Relaxed structures: SrAlSiH

In SrAlSiH, a fraction x of the Sr atoms was replaced by Ba. Every composition used one cell of 12 atoms with 3 of these sites, and the atoms and the lattice relaxed.

BaSr2Al3Si3H3 (R3), relaxed in LDA (VASP):
{"group": "R3", "cell": {"a": 7.296, "c": 14.496}, "sites": [["Al", "9b", 0.0006, 0.6631, 0.8449], ["Ba", "3a", 0, 0, 0.9979], ["H", "9b", 0.0019, 0.6573, 0.9658], ["Si", "9b", 0.0042, 0.3355, 0.483], ["Sr", "3a", 0, 0, 0.3324], ["Sr", "3a", 0, 0, 0.6655]]}
